Relaxed structures: CsK2RbAu2P2

Biaxial strain was applied to CsK2RbAu2P2 in the (001) plane. Positive strain is tensile. Indices refer to the conventional cell of the ordered crystal (Pm). The atoms and the rest of the lattice relaxed, so that the only stress is the imposed one.

CsK2RbAu2P2 (Pm), relaxed in HSE06:
{"group": "Pm", "cell": {"a": 6.326, "b": 6.495, "c": 6.425, "beta": 107.4}, "sites": [["Au", "2c", 0.5303, 0.2515, 0.1794], ["Cs", "1a", 0.9951, 0, 0.9994], ["K", "1a", 0.3419, 0, 0.6613], ["K", "1b", 0.0575, 0.5, 0.3581], ["P", "1a", 0.7467, 0, 0.4266], ["P", "1b", 0.2939, 0.5, 0.9447], ["Rb", "1b", 0.7119, 0.5, 0.6997]]}

CsK2RbAu2P2 (Pm), relaxed in r2SCAN+D3(BJ):
{"group": "Pm", "cell": {"a": 6.242, "b": 6.293, "c": 6.364, "beta": 106.84}, "sites": [["Au", "2c", 0.4687, 0.2523, 0.821], ["Cs", "1a", 0.0056, 0, 0.9987], ["K", "1a", 0.6592, 0, 0.3354], ["K", "1b", 0.9435, 0.5, 0.6428], ["P", "1a", 0.2482, 0, 0.5661], ["P", "1b", 0.7116, 0.5, 0.0643], ["Rb", "1b", 0.2871, 0.5, 0.3019]]}

CsK2RbAu2P2 (Pm), -2% biaxial strain in the (001) plane, relaxed in HSE06:
{"group": "Pm", "cell": {"a": 6.2, "b": 6.364, "c": 6.562, "beta": 106.8}, "sites": [["Au", "2c", 0.4691, 0.2516, 0.8178], ["Cs", "1a", 0.0135, 0, 0.0005], ["K", "1a", 0.6645, 0, 0.3348], ["K", "1b", 0.9376, 0.5, 0.6481], ["P", "1a", 0.2526, 0, 0.5681], ["P", "1b", 0.7033, 0.5, 0.0579], ["Rb", "1b", 0.2829, 0.5, 0.3061]]}

CsK2RbAu2P2 (Pm), -2% biaxial strain in the (001) plane, relaxed in PBEsol:
{"group": "Pm", "cell": {"a": 6.122, "b": 6.156, "c": 6.487, "beta": 106.37}, "sites": [["Au", "2c", 0.4686, 0.2513, 0.8188], ["Cs", "1a", 0.0136, 0, 0.0003], ["K", "1a", 0.6624, 0, 0.332], ["K", "1b", 0.9386, 0.5, 0.6483], ["P", "1a", 0.247, 0, 0.563], ["P", "1b", 0.7093, 0.5, 0.0632], ["Rb", "1b", 0.2845, 0.5, 0.3069]]}

CsK2RbAu2P2 (Pm), -2% biaxial strain in the (001) plane, relaxed in r2SCAN:
{"group": "Pm", "cell": {"a": 6.164, "b": 6.295, "c": 6.56, "beta": 106.72}, "sites": [["Au", "2c", 0.4684, 0.2522, 0.8183], ["Cs", "1a", 0.0139, 0, 0.9986], ["K", "1a", 0.6636, 0, 0.3282], ["K", "1b", 0.938, 0.5, 0.6498], ["P", "1a", 0.2526, 0, 0.5652], ["P", "1b", 0.7045, 0.5, 0.0624], ["Rb", "1b", 0.2832, 0.5, 0.3103]]}

CsK2RbAu2P2 (Pm), -2% biaxial strain in the (001) plane, relaxed in r2SCAN+D3(BJ):
{"group": "Pm", "cell": {"a": 6.117, "b": 6.168, "c": 6.499, "beta": 106.24}, "sites": [["Au", "2c", 0.4686, 0.2523, 0.8185], ["Cs", "1a", 0.0149, 0, 0.0004], ["K", "1a", 0.6637, 0, 0.3312], ["K", "1b", 0.9371, 0.5, 0.6467], ["P", "1a", 0.2473, 0, 0.5624], ["P", "1b", 0.7093, 0.5, 0.0663], ["Rb", "1b", 0.2832, 0.5, 0.3073]]}

CsK2RbAu2P2 (Pm), -1% biaxial strain in the (001) plane, relaxed in HSE06:
{"group": "Pm", "cell": {"a": 6.263, "b": 6.429, "c": 6.49, "beta": 107.1}, "sites": [["Au", "2c", 0.4694, 0.2516, 0.8192], ["Cs", "1a", 0.0092, 0, 0.0005], ["K", "1a", 0.6613, 0, 0.3369], ["K", "1b", 0.94, 0.5, 0.6451], ["P", "1a", 0.253, 0, 0.5706], ["P", "1b", 0.7049, 0.5, 0.0569], ["Rb", "1b", 0.2853, 0.5, 0.303]]}

CsK2RbAu2P2 (Pm), -1% biaxial strain in the (001) plane, relaxed in PBEsol:
{"group": "Pm", "cell": {"a": 6.184, "b": 6.219, "c": 6.417, "beta": 106.66}, "sites": [["Au", "2c", 0.4688, 0.2513, 0.82], ["Cs", "1a", 0.0091, 0, 0.0001], ["K", "1a", 0.6596, 0, 0.3342], ["K", "1b", 0.9418, 0.5, 0.646], ["P", "1a", 0.2472, 0, 0.5651], ["P", "1b", 0.7106, 0.5, 0.062], ["Rb", "1b", 0.2867, 0.5, 0.3039]]}

CsK2RbAu2P2 (Pm), -1% biaxial strain in the (001) plane, relaxed in r2SCAN:
{"group": "Pm", "cell": {"a": 6.227, "b": 6.36, "c": 6.487, "beta": 107.02}, "sites": [["Au", "2c", 0.4685, 0.2522, 0.8197], ["Cs", "1a", 0.0093, 0, 0.998], ["K", "1a", 0.6609, 0, 0.3302], ["K", "1b", 0.9413, 0.5, 0.6476], ["P", "1a", 0.2528, 0, 0.5673], ["P", "1b", 0.706, 0.5, 0.0615], ["Rb", "1b", 0.2854, 0.5, 0.3072]]}

CsK2RbAu2P2 (Pm), -1% biaxial strain in the (001) plane, relaxed in r2SCAN+D3(BJ):
{"group": "Pm", "cell": {"a": 6.179, "b": 6.231, "c": 6.429, "beta": 106.55}, "sites": [["Au", "2c", 0.4686, 0.2523, 0.8199], ["Cs", "1a", 0.0103, 0, 0.9994], ["K", "1a", 0.6616, 0, 0.3332], ["K", "1b", 0.9399, 0.5, 0.6445], ["P", "1a", 0.2478, 0, 0.5642], ["P", "1b", 0.7105, 0.5, 0.0656], ["Rb", "1b", 0.2851, 0.5, 0.3046]]}

CsK2RbAu2P2 (Pm), +1% biaxial strain in the (001) plane, relaxed in HSE06:
{"group": "Pm", "cell": {"a": 6.36, "b": 6.559, "c": 6.389, "beta": 107.7}, "sites": [["Au", "2c", 0.1783, 0.2515, 0.5298], ["Cs", "1a", 0.9987, 0, 0.9995], ["K", "1a", 0.6589, 0, 0.346], ["K", "1b", 0.3613, 0.5, 0.0545], ["P", "1a", 0.4233, 0, 0.7467], ["P", "1b", 0.947, 0.5, 0.2924], ["Rb", "1b", 0.7028, 0.5, 0.7087]]}

CsK2RbAu2P2 (Pm), +1% biaxial strain in the (001) plane, relaxed in PBEsol:
{"group": "Pm", "cell": {"a": 6.288, "b": 6.345, "c": 6.309, "beta": 107.25}, "sites": [["Au", "2c", 0.1777, 0.2512, 0.5307], ["Cs", "1a", 0.9997, 0, 0.0005], ["K", "1a", 0.6606, 0, 0.3468], ["K", "1b", 0.3594, 0.5, 0.0512], ["P", "1a", 0.4294, 0, 0.753], ["P", "1b", 0.942, 0.5, 0.2868], ["Rb", "1b", 0.7022, 0.5, 0.7078]]}

CsK2RbAu2P2 (Pm), +1% biaxial strain in the (001) plane, relaxed in r2SCAN:
{"group": "Pm", "cell": {"a": 6.352, "b": 6.488, "c": 6.355, "beta": 107.58}, "sites": [["Au", "2c", 0.5311, 0.252, 0.1779], ["Cs", "1a", 0.0003, 0, 0.0019], ["K", "1a", 0.3457, 0, 0.6648], ["K", "1b", 0.0513, 0.5, 0.3578], ["P", "1a", 0.7474, 0, 0.4272], ["P", "1b", 0.2913, 0.5, 0.9425], ["Rb", "1b", 0.7091, 0.5, 0.6988]]}

CsK2RbAu2P2 (Pm), +1% biaxial strain in the (001) plane, relaxed in r2SCAN+D3(BJ):
{"group": "Pm", "cell": {"a": 6.302, "b": 6.357, "c": 6.304, "beta": 107.14}, "sites": [["Au", "2c", 0.1779, 0.2522, 0.5311], ["Cs", "1a", 0.0016, 0, 0.9991], ["K", "1a", 0.6622, 0, 0.3436], ["K", "1b", 0.3592, 0.5, 0.0528], ["P", "1a", 0.4314, 0, 0.7518], ["P", "1b", 0.9377, 0.5, 0.2874], ["Rb", "1b", 0.7009, 0.5, 0.7105]]}

CsK2RbAu2P2 (Pm), +2% biaxial strain in the (001) plane, relaxed in HSE06:
{"group": "Pm", "cell": {"a": 6.301, "b": 6.624, "c": 6.453, "beta": 107.97}, "sites": [["Au", "2c", 0.1773, 0.2515, 0.5292], ["Cs", "1a", 0.9977, 0, 0.0037], ["K", "1a", 0.6569, 0, 0.3506], ["K", "1b", 0.3644, 0.5, 0.0515], ["P", "1a", 0.4195, 0, 0.7465], ["P", "1b", 0.9498, 0.5, 0.2913], ["Rb", "1b", 0.7057, 0.5, 0.7054]]}

CsK2RbAu2P2 (Pm), +2% biaxial strain in the (001) plane, relaxed in PBEsol:
{"group": "Pm", "cell": {"a": 6.229, "b": 6.408, "c": 6.372, "beta": 107.54}, "sites": [["Au", "2c", 0.1768, 0.2512, 0.5303], ["Cs", "1a", 0.999, 0, 0.0052], ["K", "1a", 0.6578, 0, 0.3506], ["K", "1b", 0.3622, 0.5, 0.0476], ["P", "1a", 0.4259, 0, 0.7532], ["P", "1b", 0.9449, 0.5, 0.2856], ["Rb", "1b", 0.7054, 0.5, 0.7047]]}

CsK2RbAu2P2 (Pm), +2% biaxial strain in the (001) plane, relaxed in r2SCAN:
{"group": "Pm", "cell": {"a": 6.293, "b": 6.552, "c": 6.415, "beta": 107.88}, "sites": [["Au", "2c", 0.1768, 0.2519, 0.5308], ["Cs", "1a", 0.0015, 0, 0.0052], ["K", "1a", 0.6622, 0, 0.3496], ["K", "1b", 0.3605, 0.5, 0.0474], ["P", "1a", 0.4238, 0, 0.7477], ["P", "1b", 0.9454, 0.5, 0.2901], ["Rb", "1b", 0.7019, 0.5, 0.7059]]}

CsK2RbAu2P2 (Pm), +2% biaxial strain in the (001) plane, relaxed in r2SCAN+D3(BJ):
{"group": "Pm", "cell": {"a": 6.243, "b": 6.419, "c": 6.367, "beta": 107.44}, "sites": [["Au", "2c", 0.1769, 0.2521, 0.5309], ["Cs", "1a", 0.0017, 0, 0.0038], ["K", "1a", 0.6598, 0, 0.3469], ["K", "1b", 0.3612, 0.5, 0.0488], ["P", "1a", 0.4284, 0, 0.7518], ["P", "1b", 0.9401, 0.5, 0.2864], ["Rb", "1b", 0.7037, 0.5, 0.7079]]}

CsK2RbAu2P2 (Pm), +2% biaxial strain in the (001) plane, other dimensions held, relaxed in HSE06:
{"group": "Pm", "cell": {"a": 6.436, "b": 6.624, "c": 6.453, "beta": 107.73}, "sites": [["Au", "2c", 0.1788, 0.2512, 0.5294], ["Cs", "1a", 0.9982, 0, 0.9996], ["K", "1a", 0.6611, 0, 0.3485], ["K", "1b", 0.3593, 0.5, 0.0534], ["P", "1a", 0.42, 0, 0.7429], ["P", "1b", 0.9514, 0.5, 0.2964], ["Rb", "1b", 0.7011, 0.5, 0.7078]]}

CsK2RbAu2P2 (Pm), +2% biaxial strain in the (001) plane, other dimensions held, relaxed in PBEsol:
{"group": "Pm", "cell": {"a": 6.362, "b": 6.408, "c": 6.372, "beta": 107.27}, "sites": [["Au", "2c", 0.1781, 0.2509, 0.5304], ["Cs", "1a", 0.9991, 0, 0.0008], ["K", "1a", 0.6631, 0, 0.3491], ["K", "1b", 0.3575, 0.5, 0.0497], ["P", "1a", 0.426, 0, 0.7494], ["P", "1b", 0.9465, 0.5, 0.2907], ["Rb", "1b", 0.7003, 0.5, 0.7068]]}

CsK2RbAu2P2 (Pm), +2% biaxial strain in the (001) plane, other dimensions held, relaxed in r2SCAN:
{"group": "Pm", "cell": {"a": 6.415, "b": 6.552, "c": 6.429, "beta": 107.62}, "sites": [["Au", "2c", 0.5309, 0.2517, 0.1782], ["Cs", "1a", 0.0005, 0, 0.0015], ["K", "1a", 0.3479, 0, 0.6675], ["K", "1b", 0.0499, 0.5, 0.3558], ["P", "1a", 0.7438, 0, 0.4239], ["P", "1b", 0.2953, 0.5, 0.9469], ["Rb", "1b", 0.7083, 0.5, 0.6968]]}

CsK2RbAu2P2 (Pm), +2% biaxial strain in the (001) plane, other dimensions held, relaxed in r2SCAN+D3(BJ):
{"group": "Pm", "cell": {"a": 6.367, "b": 6.419, "c": 6.375, "beta": 107.17}, "sites": [["Au", "2c", 0.5309, 0.2519, 0.1781], ["Cs", "1a", 0.9992, 0, 0.0008], ["K", "1a", 0.3458, 0, 0.6649], ["K", "1b", 0.0514, 0.5, 0.3578], ["P", "1a", 0.7483, 0, 0.428], ["P", "1b", 0.2911, 0.5, 0.9419], ["Rb", "1b", 0.7099, 0.5, 0.6991]]}
